Relaxed structures: SnGeSi2O8

One point defect at a time was put into SnGeSi2O8: O vacancy (next to 1 Si); Ge-on-Si antisite; Sn-on-Si antisite. The perfect cell has 24 atoms. Its lattice was held, and the atoms relaxed.

SnGeSi2O8 (P-4), relaxed in HSE06:
{"group": "P-4", "cell": {"a": 5.137, "c": 7.728}, "sites": [["Ge", "1b", 0, 0, 0.5], ["O", "4h", 0.1166, 0.7376, 0.6191], ["O", "4h", 0.2272, 0.3751, 0.8525], ["Si", "2g", 0, 0.5, 0.7342], ["Sn", "1c", 0.5, 0.5, 0]]}

SnGeSi2O8 (P-4), relaxed in r2SCAN+D3(BJ)-ATM:
{"group": "P-4", "cell": {"a": 4.999, "c": 7.709}, "sites": [["Ge", "1b", 0, 0, 0.5], ["O", "4h", 0.1356, 0.7366, 0.6189], ["O", "4h", 0.2253, 0.3553, 0.852], ["Si", "2g", 0, 0.5, 0.7339], ["Sn", "1c", 0.5, 0.5, 0]]}

A neutral O vacancy (next to 1 Si) in SnGeSi2O8 (P-4), 24-atom cell, relaxed in HSE06 (doubtful: the result may have an error that comes from the set-up or the analysis):
23
Lattice="5.1371 -5.1371 0 5.1371 5.1371 0 -5.1371 0 7.7282" pbc="T T T"
Sn 2.614 -2.559 0.067
O 4.084 2.867 0.755
O 4.134 -1.9 1.029
O 1.321 1.943 1.184
O 6.491 2.022 1.394
Si 5.258 -2.542 2.008
Si 5.055 2.509 1.976
O 4.549 -3.708 2.911
O 0.143 -1.346 2.946
O 4.474 1.269 2.861
O 5.788 -1.333 2.965
Ge 5.093 -0.013 3.844
Ge -0.077 0.086 3.874
O 1.377 0.505 4.709
O 3.801 -0.628 4.824
O 6.392 0.633 4.832
O -1.312 -0.177 5.089
Si 2.544 -0.06 5.696
Si -2.702 0.152 5.815
O 1.968 -1.238 6.616
O 3.101 1.194 6.564
O -3.175 -1.049 6.766
Sn -2.567 2.212 7.428

A neutral O vacancy (next to 1 Si) in SnGeSi2O8 (P-4), 24-atom cell, relaxed in PBEsol (doubtful: the result may have an error that comes from the set-up or the analysis):
23
Lattice="5.0773 -5.0773 0 5.0773 5.0773 0 -5.0773 0 7.6968" pbc="T T T"
Sn 2.574 -2.548 0.059
O 3.947 2.978 0.84
O 4.019 -1.787 1.089
O 1.224 1.839 1.125
O 6.332 1.861 1.297
Si 5.17 -2.51 1.999
Si 4.982 2.491 1.974
O 4.43 -3.656 2.926
O 0.33 -1.333 2.936
O 5.801 -1.315 2.932
O 4.346 1.275 2.877
Ge 5.048 -0.013 3.819
Ge -0.031 0.088 3.865
O 1.403 0.614 4.705
O 1.279 -4.386 4.781
O 3.781 -0.701 4.806
O -1.253 -0.281 5.087
Si 2.545 -0.055 5.676
Si -2.653 0.128 5.776
O 3.204 1.164 6.544
O 1.876 -1.212 6.577
O -3.221 -1.056 6.714
Sn -2.535 2.191 7.397

A neutral O vacancy (next to 1 Si) in SnGeSi2O8 (P-4), 24-atom cell, relaxed in r2SCAN (doubtful: the result may have an error that comes from the set-up or the analysis):
23
Lattice="5.056 -5.056 0 5.056 5.056 0 -5.056 0 7.7145" pbc="T T T"
Sn 2.57 -2.537 0.059
O 3.949 2.952 0.837
O 4.021 -1.792 1.08
O 1.239 1.847 1.141
O 6.322 1.875 1.316
Si 5.159 -2.496 2.005
Si 4.967 2.481 1.983
O 4.427 -3.639 2.927
O 0.307 -1.324 2.946
O 5.766 -1.306 2.945
O 4.338 1.269 2.879
Ge 5.02 -0.012 3.829
Ge -0.041 0.089 3.874
O 1.381 0.596 4.725
O 1.255 -4.378 4.803
O 3.751 -0.688 4.806
O -1.27 -0.271 5.075
Si 2.527 -0.057 5.688
Si -2.652 0.129 5.788
O 1.88 -1.21 6.596
O 3.175 1.156 6.558
O -3.197 -1.059 6.722
Sn -2.515 2.177 7.418

A neutral O vacancy (next to 1 Si) in SnGeSi2O8 (P-4), 24-atom cell, relaxed in r2SCAN+D3(BJ)-ATM (doubtful: the result may have an error that comes from the set-up or the analysis):
23
Lattice="4.9987 -4.9987 0 4.9987 4.9987 0 -4.9987 0 7.7089" pbc="T T T"
Sn 2.55 -2.515 0.06
O 3.922 2.956 0.829
O 3.993 -1.736 1.069
O 1.238 1.792 1.153
O 6.262 1.809 1.32
Si 5.11 -2.463 2.004
Si 4.921 2.455 1.979
O 4.345 -3.588 2.923
O 0.357 -1.304 2.941
O 5.735 -1.285 2.945
O 4.254 1.261 2.872
Ge 4.953 -0.009 3.824
Ge -0.044 0.094 3.871
O 1.354 0.634 4.743
O 1.222 -4.295 4.81
O 3.69 -0.716 4.788
O -1.271 -0.313 5.058
Si 2.494 -0.056 5.687
Si -2.635 0.12 5.784
O 1.825 -1.193 6.598
O 3.187 1.135 6.552
O -3.202 -1.061 6.713
Sn -2.476 2.15 7.415

A neutral Ge-on-Si antisite in SnGeSi2O8 (P-4), 24-atom cell, relaxed in HSE06:
24
Lattice="5.1371 -5.1371 0 5.1371 5.1371 0 -5.1371 0 7.7282" pbc="T T T"
Sn 7.682 2.532 0.025
Sn 2.592 2.605 0.025
O 6.318 -3.189 1.146
O 3.956 -1.948 1.146
O 6.281 1.865 1.153
O 3.993 3.272 1.153
Si 5.137 -2.569 2.057
Si 5.137 2.569 2.052
O 0.667 -1.365 2.92
O 5.717 -1.333 2.942
O -0.58 1.333 2.942
O 4.47 1.365 2.92
Ge 0.045 -0.022 3.836
Ge 5.092 0.022 3.836
O 1.283 -4.428 4.732
O -1.283 -0.709 4.732
O 3.776 -0.608 4.778
O 1.361 0.608 4.778
Ge -2.569 0 5.668
Si 2.569 0 5.677
O 1.919 -1.161 6.593
O 3.218 1.161 6.593
O -1.809 1.209 6.653
O 1.809 3.928 6.653

A neutral Ge-on-Si antisite in SnGeSi2O8 (P-4), 24-atom cell, relaxed in PBEsol:
24
Lattice="5.0773 -5.0773 0 5.0773 5.0773 0 -5.0773 0 7.6968" pbc="T T T"
Sn 7.594 2.507 0.023
Sn 2.561 2.57 0.023
O 3.916 -1.845 1.144
O 1.161 1.845 1.144
O 6.203 1.773 1.149
O 3.952 3.304 1.149
Si 5.077 -2.539 2.048
Si 5.077 2.539 2.043
O 4.429 -3.755 2.932
O 0.727 -1.352 2.907
O 5.726 -1.322 2.932
O 4.35 1.352 2.907
Ge 0.043 -0.021 3.822
Ge 5.034 0.021 3.822
O 1.269 -4.298 4.713
O -1.269 -0.779 4.713
O 3.729 -0.672 4.759
O 1.349 0.672 4.759
Ge -2.539 0 5.643
Si 2.539 0 5.655
O 1.821 -1.142 6.566
O 3.257 1.142 6.566
O -1.706 1.188 6.622
O 1.706 3.889 6.622

A neutral Ge-on-Si antisite in SnGeSi2O8 (P-4), 24-atom cell, relaxed in r2SCAN:
24
Lattice="5.056 -5.056 0 5.056 5.056 0 -5.056 0 7.7145" pbc="T T T"
Sn 7.561 2.495 0.023
Sn 2.551 2.561 0.023
O 3.899 -1.851 1.149
O 1.157 1.851 1.149
O 6.176 1.776 1.154
O 3.936 3.28 1.154
Si 5.056 -2.528 2.056
Si 5.056 2.528 2.05
O 4.422 -3.74 2.941
O 0.715 -1.347 2.916
O 5.69 -1.316 2.941
O 4.341 1.347 2.916
Ge 0.044 -0.022 3.83
Ge 5.012 0.022 3.83
O 1.264 -4.294 4.722
O -1.264 -0.762 4.722
O 3.713 -0.658 4.768
O 1.343 0.658 4.768
Ge -2.528 0 5.654
Si 2.528 0 5.665
O 1.826 -1.137 6.578
O 3.23 1.137 6.578
O -1.714 1.183 6.636
O 1.714 3.873 6.636

A neutral Ge-on-Si antisite in SnGeSi2O8 (P-4), 24-atom cell, relaxed in r2SCAN+D3(BJ)-ATM:
24
Lattice="4.9987 -4.9987 0 4.9987 4.9987 0 -4.9987 0 7.7089" pbc="T T T"
Sn 2.522 2.532 0.023
Sn 7.475 2.467 0.023
O 3.858 -1.796 1.148
O 1.141 1.796 1.148
O 6.103 1.723 1.153
O 3.895 3.276 1.153
Si 4.999 2.499 2.049
Si 4.999 -2.499 2.055
O 4.339 -3.697 2.939
O 0.739 -1.334 2.913
O 5.659 -1.302 2.939
O 4.26 1.334 2.913
Ge 0.044 -0.022 3.828
Ge 4.955 0.022 3.828
O 1.25 -4.214 4.719
O -1.25 -0.785 4.719
O 3.669 -0.683 4.765
O 1.329 0.683 4.765
Ge -2.499 0 5.649
Si 2.499 0 5.662
O 1.772 -1.122 6.574
O 3.227 1.122 6.574
O -1.662 1.168 6.631
O 1.662 3.831 6.631

A neutral Sn-on-Si antisite in SnGeSi2O8 (P-4), 24-atom cell, relaxed in HSE06:
24
Lattice="5.1371 -5.1371 0 5.1371 5.1371 0 -5.1371 0 7.7282" pbc="T T T"
Sn 7.773 -2.443 0.082
Sn 7.638 2.443 0.082
O 6.347 -3.145 1.155
O 3.928 -1.992 1.155
O 6.232 1.747 1.19
O 4.042 3.39 1.19
Si 5.137 -2.569 2.053
Si 5.137 2.569 2.056
O 0.795 -1.403 2.876
O 5.676 -1.304 2.927
O -0.539 1.304 2.927
O 4.342 1.403 2.876
Ge 0.14 -0.059 3.776
Ge 4.997 0.059 3.776
O -1.152 -0.817 4.648
O 6.289 0.817 4.648
O 3.745 -0.631 4.759
O 1.392 0.631 4.759
Sn -2.569 0 5.659
Si 2.569 0 5.678
O 1.899 -1.142 6.603
O 3.238 1.142 6.603
O -1.693 1.304 6.766
O 1.693 3.833 6.766

A neutral Sn-on-Si antisite in SnGeSi2O8 (P-4), 24-atom cell, relaxed in PBEsol:
24
Lattice="5.0773 -5.0773 0 5.0773 5.0773 0 -5.0773 0 7.6968" pbc="T T T"
Sn 7.55 2.422 0.08
Sn 2.604 2.656 0.08
O 3.887 -1.885 1.153
O 6.154 1.665 1.186
O 1.19 1.885 1.153
O 4.001 3.413 1.186
Si 5.077 -2.539 2.047
Si 5.077 2.539 2.046
O 0.847 -1.389 2.859
O 5.687 -1.293 2.921
O -0.61 1.293 2.921
O 4.23 1.389 2.859
Ge 0.137 -0.058 3.762
Ge 4.941 0.058 3.762
O 1.133 -4.187 4.631
O -1.133 -0.89 4.631
O 3.698 -0.691 4.739
O 1.38 0.691 4.739
Sn -2.539 0 5.63
Si 2.539 0 5.658
O 1.806 -1.124 6.578
O 3.272 1.124 6.578
O -1.59 1.286 6.732
O 1.59 3.792 6.732

A neutral Sn-on-Si antisite in SnGeSi2O8 (P-4), 24-atom cell, relaxed in r2SCAN:
24
Lattice="5.056 -5.056 0 5.056 5.056 0 -5.056 0 7.7145" pbc="T T T"
Sn 7.516 2.407 0.081
Sn 2.596 2.649 0.081
O 3.87 -1.893 1.158
O 6.125 1.664 1.191
O 1.186 1.893 1.158
O 3.987 3.392 1.191
Si 5.056 -2.528 2.054
Si 5.056 2.528 2.053
O 0.838 -1.385 2.868
O 5.65 -1.286 2.928
O -0.594 1.286 2.928
O 4.218 1.385 2.868
Ge 0.14 -0.06 3.769
Ge 4.916 0.06 3.769
O -1.126 -0.874 4.64
O 6.182 0.874 4.64
O 3.682 -0.677 4.748
O 1.374 0.677 4.748
Sn -2.528 0 5.641
Si 2.528 0 5.667
O 1.81 -1.119 6.59
O 3.246 1.119 6.59
O -1.595 1.28 6.749
O 1.595 3.776 6.749

A neutral Sn-on-Si antisite in SnGeSi2O8 (P-4), 24-atom cell, relaxed in r2SCAN+D3(BJ)-ATM:
24
Lattice="4.9987 -4.9987 0 4.9987 4.9987 0 -4.9987 0 7.7089" pbc="T T T"
Sn 7.432 2.382 0.081
Sn 2.566 2.617 0.081
O 3.828 -1.836 1.158
O 6.053 1.616 1.191
O 1.17 1.836 1.158
O 3.944 3.382 1.191
Si 4.999 -2.499 2.054
Si 4.999 2.499 2.05
O 0.858 -1.371 2.862
O 5.62 -1.272 2.929
O -0.621 1.272 2.929
O 4.14 1.371 2.862
Ge 0.14 -0.06 3.766
Ge 4.859 0.06 3.766
O 1.11 -4.101 4.636
O -1.11 -0.897 4.636
O 3.638 -0.7 4.745
O 1.361 0.7 4.745
Sn -2.499 0 5.634
Si 2.499 0 5.665
O 1.758 -1.104 6.587
O 3.241 1.104 6.587
O -1.545 1.265 6.742
O 1.545 3.734 6.742
